Relaxed structures: Au3AgIn3Sb2

The Ag and Sb atoms of Au3AgIn3Sb2 were arranged in different patterns on the sites that they share. All patterns used one cell of 18 atoms with 6 of these sites, and the atoms and the lattice relaxed.

Au3AgIn3Sb2 (F222), relaxed in r2SCAN:
{"group": "F222", "cell": {"a": 6.638, "b": 6.642, "c": 19.634}, "sites": [["Ag", "4c", 0.25, 0.25, 0.25], ["Au", "4a", 0, 0, 0], ["Au", "8g", 0, 0, 0.3312], ["In", "4d", 0.25, 0.25, 0.75], ["In", "8h", 0.25, 0.25, 0.0926], ["Sb", "8h", 0.25, 0.25, 0.5818]]}

Au3AgIn3Sb2 (F222), relaxed in PBEsol:
{"group": "F222", "cell": {"a": 6.609, "b": 6.611, "c": 19.347}, "sites": [["Ag", "4d", 0.25, 0.25, 0.75], ["Au", "4a", 0, 0, 0], ["Au", "8g", 0, 0, 0.3313], ["In", "4c", 0.25, 0.25, 0.25], ["In", "8h", 0.25, 0.25, 0.5926], ["Sb", "8h", 0.25, 0.25, 0.082]]}
